Relaxed structures: CaPdZn2Ge

Films of CaPdZn2Ge with (100) faces were cut to different thicknesses. Each has the bulk's composition, and bare surfaces. Indices refer to the conventional cell of the ordered crystal (C2). On the tetragonal axes of the simpler crystal in which Zn and Pd aren't told apart, (100) is of the type {100}. The in-plane lattice was held at the bulk's, and all atoms relaxed.

CaPdZn2Ge (Imm2), relaxed in PBEsol (VASP):
{"group": "Imm2", "cell": {"a": 4.126, "b": 4.177, "c": 10.554}, "sites": [["Ca", "2a", 0, 0, 0.0004], ["Ge", "2a", 0, 0, 0.3865], ["Pd", "2b", 0, 0.5, 0.2588], ["Zn", "2a", 0, 0, 0.6188], ["Zn", "2b", 0, 0.5, 0.7505]]}

The (100) surface of CaPdZn2Ge (Imm2), 4.1 Å film, relaxed in r2SCAN (VASP):
10
Lattice="10.4744 0 0 0 4.1819 0 0 0 15.0663" pbc="T T F"
Ge 9.433 2.084 5.782
Zn 8.061 4.175 6.164
Zn 1.415 2.084 6.499
Ca 4.914 2.084 6.82
Pd 2.521 4.175 7.426
Pd 7.758 2.084 7.64
Ca 10.152 4.175 8.246
Zn 6.652 4.175 8.567
Zn 2.823 2.084 8.902
Ge 4.196 4.175 9.284

The (100) surface of CaPdZn2Ge (Imm2), 4.1 Å film, relaxed in PBEsol (VASP):
10
Lattice="10.5512 0 0 0 4.1271 0 0 0 15.0663" pbc="T T F"
Ge 9.521 2.057 5.776
Zn 8.096 4.12 6.153
Zn 1.428 2.057 6.493
Ca 4.947 2.057 6.874
Pd 2.545 4.12 7.441
Pd 7.82 2.057 7.625
Ca 10.223 4.12 8.192
Zn 6.703 4.12 8.573
Zn 2.821 2.057 8.913
Ge 4.246 4.12 9.29

The (100) surface of CaPdZn2Ge (Imm2), 6.2 Å film, relaxed in r2SCAN (VASP):
15
Lattice="10.4744 0 0 0 4.1819 0 0 0 17.1325" pbc="T T F"
Ge 9.08 2.082 6.19
Zn 1.187 2.082 6.333
Zn 7.955 4.173 6.407
Ca 5.241 2.082 6.547
Pd 2.516 4.173 6.945
Zn 2.643 2.082 8.566
Pd 8.14 2.082 8.566
Ge 4.357 4.173 8.566
Zn 6.741 4.173 8.566
Ca 10.432 4.173 8.566
Pd 2.516 4.173 10.187
Ca 5.241 2.082 10.586
Zn 7.955 4.173 10.725
Zn 1.187 2.082 10.8
Ge 9.08 2.082 10.943

The (100) surface of CaPdZn2Ge (Imm2), 6.2 Å film, relaxed in PBEsol (VASP):
15
Lattice="10.5512 0 0 0 4.1271 0 0 0 17.1325" pbc="T T F"
Ge 9.186 2.055 6.213
Zn 1.188 2.055 6.352
Zn 8.009 4.118 6.476
Ca 5.276 2.055 6.574
Pd 2.54 4.118 6.956
Zn 2.645 2.055 8.566
Pd 8.202 2.055 8.566
Ge 4.373 4.118 8.566
Zn 6.748 4.118 8.566
Ca 10.523 4.118 8.566
Pd 2.54 4.118 10.177
Ca 5.276 2.055 10.558
Zn 8.009 4.118 10.657
Zn 1.188 2.055 10.781
Ge 9.186 2.054 10.919

The (100) surface of CaPdZn2Ge (Imm2), 8.3 Å film, relaxed in r2SCAN (VASP):
20
Lattice="10.4744 0 0 0 4.1819 0 0 0 19.1988" pbc="T T F"
Zn 7.947 4.171 6.081
Zn 0.864 2.08 6.429
Ca 5.611 2.08 6.38
Ge 8.801 2.08 6.771
Pd 2.24 4.171 6.87
Ge 4.405 4.171 8.085
Zn 2.785 2.08 8.298
Zn 6.845 4.171 8.517
Ca 10.377 4.171 8.719
Pd 8.052 2.08 9.185
Pd 2.815 4.171 10.014
Ca 5.139 2.08 10.48
Zn 1.607 2.08 10.682
Zn 8.022 4.171 10.901
Ge 9.643 2.08 11.113
Pd 7.477 2.08 12.329
Ge 3.563 4.171 12.428
Ca 0.373 4.171 12.819
Zn 6.101 4.171 12.77
Zn 2.71 2.08 13.118

The (100) surface of CaPdZn2Ge (Imm2), 8.3 Å film, relaxed in PBEsol (VASP):
20
Lattice="10.5512 0 0 0 4.1271 0 0 0 19.1988" pbc="T T F"
Zn 7.96 4.116 6.089
Ca 5.659 2.052 6.399
Zn 0.864 2.052 6.471
Ge 8.871 2.052 6.817
Pd 2.263 4.116 6.906
Ge 4.443 4.116 8.089
Zn 2.8 2.052 8.324
Zn 6.899 4.116 8.496
Ca 10.47 4.116 8.737
Pd 8.122 2.052 9.202
Pd 2.846 4.116 9.997
Ca 5.194 2.052 10.462
Zn 1.624 2.052 10.703
Zn 8.076 4.116 10.875
Ge 9.718 2.052 11.11
Pd 7.539 2.052 12.293
Ge 3.595 4.116 12.381
Zn 6.14 4.116 12.727
Ca 0.383 4.116 12.8
Zn 2.684 2.052 13.11
